Relaxed structures: Cd3ZnSTeSe2

In Cd3ZnSTeSe2, every Cd atom was replaced by Mg, Hg or Pb. Each began in the structure of Cd3ZnSTeSe2, and the atoms and the lattice relaxed within its symmetry.

Cd3ZnSTeSe2 (Amm2), relaxed in LDA (GPAW):
{"group": "Amm2", "cell": {"a": 4.153, "b": 8.423, "c": 11.899}, "sites": [["Cd", "2a", 0, 0, 0.4856], ["Cd", "4e", 0.5, 0.2304, 0.2509], ["S", "2b", 0.5, 0, 0.1138], ["Se", "4d", 0, 0.2336, 0.8813], ["Te", "2b", 0.5, 0, 0.628], ["Zn", "2a", 0, 0, 0.0084]]}

Cd3ZnSTeSe2 (Amm2), relaxed in vdW-DF2 (VASP):
{"group": "Amm2", "cell": {"a": 4.421, "b": 8.936, "c": 12.64}, "sites": [["Cd", "2a", 0, 0, 0.487], ["Cd", "4e", 0.5, 0.2318, 0.2508], ["S", "2b", 0.5, 0, 0.1146], ["Se", "4d", 0, 0.2354, 0.881], ["Te", "2b", 0.5, 0, 0.6276], ["Zn", "2a", 0, 0, 0.0072]]}

Cd3ZnSTeSe2 (Amm2), relaxed in B1WC (VASP):
{"group": "Amm2", "cell": {"a": 4.224, "b": 8.519, "c": 11.991}, "sites": [["Cd", "2a", 0, 0, 0.4866], ["Cd", "4e", 0.5, 0.2318, 0.2513], ["S", "2b", 0.5, 0, 0.1142], ["Se", "4d", 0, 0.2341, 0.8809], ["Te", "2b", 0.5, 0, 0.6272], ["Zn", "2a", 0, 0, 0.0076]]}

Cd3ZnSTeSe2 (Amm2), relaxed in optB88-vdW (SIESTA):
{"group": "Amm2", "cell": {"a": 4.31, "b": 8.735, "c": 12.343}, "sites": [["Cd", "2a", 0, 0, 0.4866], ["Cd", "4e", 0.5, 0.23, 0.2507], ["S", "2b", 0.5, 0, 0.1144], ["Se", "4d", 0, 0.2354, 0.8806], ["Te", "2b", 0.5, 0, 0.6284], ["Zn", "2a", 0, 0, 0.008]]}

Mg3ZnSTeSe2 (Amm2), relaxed in vdW-DF2 (VASP):
{"group": "Amm2", "cell": {"a": 4.307, "b": 8.613, "c": 12.124}, "sites": [["Mg", "2a", 0, 0, 0.4892], ["Mg", "4e", 0.5, 0.2322, 0.2514], ["S", "2b", 0.5, 0, 0.1235], ["Se", "4d", 0, 0.2454, 0.876], ["Te", "2b", 0.5, 0, 0.6272], ["Zn", "2a", 0, 0, 0.0054]]}

Mg3ZnSTeSe2 (Amm2), relaxed in r2SCAN (GPAW):
{"group": "Amm2", "cell": {"a": 4.183, "b": 8.429, "c": 11.848}, "sites": [["Mg", "2a", 0, 0, 0.487], ["Mg", "4e", 0.5, 0.2313, 0.2518], ["S", "2b", 0.5, 0, 0.1186], ["Se", "4d", 0, 0.24, 0.8784], ["Te", "2b", 0.5, 0, 0.6277], ["Zn", "2a", 0, 0, 0.0062]]}

Mg3ZnSTeSe2 (Amm2), relaxed in B1WC (VASP):
{"group": "Amm2", "cell": {"a": 4.148, "b": 8.38, "c": 11.763}, "sites": [["Mg", "2a", 0, 0, 0.4864], ["Mg", "4e", 0.5, 0.2305, 0.2517], ["S", "2b", 0.5, 0, 0.1181], ["Se", "4d", 0, 0.2391, 0.8786], ["Te", "2b", 0.5, 0, 0.6282], ["Zn", "2a", 0, 0, 0.0068]]}

Mg3ZnSTeSe2 (Amm2), relaxed in HSE06 (VASP):
{"group": "Amm2", "cell": {"a": 4.185, "b": 8.431, "c": 11.873}, "sites": [["Mg", "2a", 0, 0, 0.4872], ["Mg", "4e", 0.5, 0.231, 0.2518], ["S", "2b", 0.5, 0, 0.1196], ["Se", "4d", 0, 0.2413, 0.8778], ["Te", "2b", 0.5, 0, 0.6279], ["Zn", "2a", 0, 0, 0.0062]]}

Hg3ZnSTeSe2 (Amm2), relaxed in LDA (GPAW):
{"group": "Amm2", "cell": {"a": 4.182, "b": 8.489, "c": 12.025}, "sites": [["Hg", "2a", 0, 0, 0.484], ["Hg", "4e", 0.5, 0.2322, 0.2499], ["S", "2b", 0.5, 0, 0.1137], ["Se", "4d", 0, 0.2308, 0.8829], ["Te", "2b", 0.5, 0, 0.6266], ["Zn", "2a", 0, 0, 0.0103]]}

Hg3ZnSTeSe2 (Amm2), relaxed in vdW-DF2 (VASP):
{"group": "Amm2", "cell": {"a": 4.45, "b": 9.033, "c": 12.897}, "sites": [["Hg", "2a", 0, 0, 0.4826], ["Hg", "4e", 0.5, 0.2348, 0.25], ["S", "2b", 0.5, 0, 0.1133], ["Se", "4d", 0, 0.23, 0.884], ["Te", "2b", 0.5, 0, 0.6252], ["Zn", "2a", 0, 0, 0.011]]}

Hg3ZnSTeSe2 (Amm2), relaxed in r2SCAN (GPAW):
{"group": "Amm2", "cell": {"a": 4.261, "b": 8.662, "c": 12.296}, "sites": [["Hg", "2a", 0, 0, 0.4836], ["Hg", "4e", 0.5, 0.2332, 0.25], ["S", "2b", 0.5, 0, 0.1133], ["Se", "4d", 0, 0.2308, 0.8835], ["Te", "2b", 0.5, 0, 0.6263], ["Zn", "2a", 0, 0, 0.0099]]}

Hg3ZnSTeSe2 (Amm2), relaxed in B1WC (VASP):
{"group": "Amm2", "cell": {"a": 4.233, "b": 8.558, "c": 12.095}, "sites": [["Hg", "2a", 0, 0, 0.4844], ["Hg", "4e", 0.5, 0.2328, 0.2503], ["S", "2b", 0.5, 0, 0.1149], ["Se", "4d", 0, 0.2323, 0.882], ["Te", "2b", 0.5, 0, 0.6261], ["Zn", "2a", 0, 0, 0.0101]]}

Hg3ZnSTeSe2 (Amm2), relaxed in HSE06 (VASP):
{"group": "Amm2", "cell": {"a": 4.283, "b": 8.651, "c": 12.284}, "sites": [["Hg", "2a", 0, 0, 0.4856], ["Hg", "4e", 0.5, 0.2336, 0.2504], ["S", "2b", 0.5, 0, 0.1152], ["Se", "4d", 0, 0.2342, 0.8816], ["Te", "2b", 0.5, 0, 0.6261], ["Zn", "2a", 0, 0, 0.0092]]}

Hg3ZnSTeSe2 (Amm2), relaxed in optB88-vdW (SIESTA):
{"group": "Amm2", "cell": {"a": 4.329, "b": 8.813, "c": 12.498}, "sites": [["Hg", "2a", 0, 0, 0.4805], ["Hg", "4e", 0.5, 0.2328, 0.2503], ["S", "2b", 0.5, 0, 0.1162], ["Se", "4d", 0, 0.2297, 0.8825], ["Te", "2b", 0.5, 0, 0.625], ["Zn", "2a", 0, 0, 0.0126]]}

Mg3ZnSTeSe2 (Amm2), held on the lattice of Cd3ZnSTeSe2, relaxed in PBEsol (VASP):
{"group": "Amm2", "cell": {"a": 4.214, "b": 8.549, "c": 12.079}, "sites": [["Mg", "2a", 0, 0, 0.487], ["Mg", "4e", 0.5, 0.2317, 0.2513], ["S", "2b", 0.5, 0, 0.1184], ["Se", "4d", 0, 0.2399, 0.879], ["Te", "2b", 0.5, 0, 0.6279], ["Zn", "2a", 0, 0, 0.006]]}

Mg3ZnSTeSe2 (Amm2), held on the lattice of Cd3ZnSTeSe2, relaxed in vdW-DF2 (VASP):
{"group": "Amm2", "cell": {"a": 4.421, "b": 8.935, "c": 12.64}, "sites": [["Mg", "2a", 0, 0, 0.4902], ["Mg", "4e", 0.5, 0.2334, 0.2506], ["S", "2b", 0.5, 0, 0.1257], ["Se", "4d", 0, 0.2485, 0.876], ["Te", "2b", 0.5, 0, 0.6271], ["Zn", "2a", 0, 0, 0.0039]]}

Mg3ZnSTeSe2 (Amm2), held on the lattice of Cd3ZnSTeSe2, relaxed in B1WC (VASP):
{"group": "Amm2", "cell": {"a": 4.224, "b": 8.52, "c": 11.993}, "sites": [["Mg", "2a", 0, 0, 0.4874], ["Mg", "4e", 0.5, 0.2315, 0.2516], ["S", "2b", 0.5, 0, 0.1186], ["Se", "4d", 0, 0.2404, 0.8786], ["Te", "2b", 0.5, 0, 0.6277], ["Zn", "2a", 0, 0, 0.0058]]}

Mg3ZnSTeSe2 (Amm2), held on the lattice of Cd3ZnSTeSe2, relaxed in HSE06 (VASP):
{"group": "Amm2", "cell": {"a": 4.281, "b": 8.616, "c": 12.161}, "sites": [["Mg", "2a", 0, 0, 0.4882], ["Mg", "4e", 0.5, 0.2323, 0.2516], ["S", "2b", 0.5, 0, 0.1205], ["Se", "4d", 0, 0.2428, 0.8778], ["Te", "2b", 0.5, 0, 0.6272], ["Zn", "2a", 0, 0, 0.0054]]}
